Crystal record: SrCr2As2O8 (P1)

The starting structure is that of BaCo2P2O8 (P-3), with Co replaced by Cr, Ba replaced by Sr, and P replaced by As.

Method
VASP relaxed the atoms and the lattice in PBE+U, with PBE PAW potentials (O, Cr_pv, As, Sr_sv), a 520 eV cutoff, Gaussian smearing of 0.05 eV, U = 3.7 eV on Cr d and 5×5×3 k-points along the computed cell's own vectors. r2SCAN was run once at that geometry, with no U, from the same starting spins. Its potential for Cr has the 3p shell in the core. The spins are collinear and spin–orbit coupling is left out, so no moment has an orbital part. An atom's moment is the part within a sphere round it, so the atoms' moments needn't add up to the cell's. In a test, such moments on V to Ni lay typically 0.2 to 0.4 μB from measured ordered moments. In a test, a search of spin orders like the one below ended with antiparallel spins for three in four known antiferromagnets, and with parallel ones for seven in eight ferromagnets.

Computing times, on virtual CPUs of a shared Intel Xeon server
Method | k-points | Work | Runs | Total CPU time
PBE+U (VASP) | 5×5×3 | 1 cell of 13 atoms, relaxed | 32 | 9.4 h
r2SCAN (VASP) | 5×5×3 | 1 cell of 13 atoms, fixed geometry | 1 | 50 min
A total includes any relaxation, mostly from another method's geometry, and further runs for band edges, spin states, other properties or references, whose cells and meshes can differ.

The PBE+U formation energy is against the pure elements, each relaxed by the same method but with no U on Cr. It includes the fitted corrections of Wang et al. (2021) that the Materials Project uses: −0.687 eV for each O and −1.999 eV for each Cr. In a test on known compounds, such values lay typically 0.05 eV per atom from measured enthalpies, and over 0.18 in one case of ten. It doesn't show whether the crystal is stable against other compounds.

Results
Net spin moment of the 13-atom cell: PBE+U gives 8.00 μB, r2SCAN gives 8.00 μB
Formation energy: PBE+U gives −2.153 eV/atom
Volume: PBE+U gives 15.60 Å³ per atom

In PBE+U the state given has parallel spins, and a gap at the computed k-points. Its spins started with sizes of 4 μB on Cr. The crystal was first relaxed from a start with parallel spins, and two other patterns of signs were then tried at that geometry. The first state was taken further. The nearest other had antiparallel spins that cancel, and lay within 1 meV per atom of Cr of it, above or below. So small a difference leaves the true order open. While the symmetry was kept, the lowest of these states had partly filled d levels and no gap. So it was relaxed again with no symmetry, which lets the d orbitals fill otherwise. That lowered it by 172 meV per atom, and gave the structure and values here. The orders weren't compared again. Any distortions of under 0.02 Å were then averaged out. The crystal started in the space group P-3 and ended in P1. That change may belong to this one state at 0 K, and need not be seen in a sample.

Structure
The crystal is triclinic (P1). Its 13-atom cell in fractional coordinates:
a, b, c = 5.334, 5.367, 8.214 Å; α, β, γ = 89.71°, 86.07°, 120.1°
O 0.6071 0.0189 0.2111
O 0.0007 0.6745 0.2309
O 0.3776 0.4375 0.1384
O 0.4302 0.0265 0.8566
O 0.0296 0.3824 0.79
O 0.7 0.6467 0.7628
O 0.3461 0.5496 0.4448
O 0.6146 0.1755 0.5518
Cr 0.3682 0.7489 0.6612
Cr 0.539 0.3176 0.3372
As 0.3158 0.6753 0.2533
As 0.6967 0.3302 0.7425
Sr 0.9673 0.9902 0.9986

Spin moments in μB, in the same order of atoms:
PBE+U: 0.00 0.02 −0.01 −0.01 0.00 0.02 −0.02 −0.02 3.74 3.74 0.02 0.02 0.00
r2SCAN: 0.01 0.03 −0.01 −0.01 0.01 0.03 −0.01 −0.01 3.70 3.71 0.02 0.02 0.00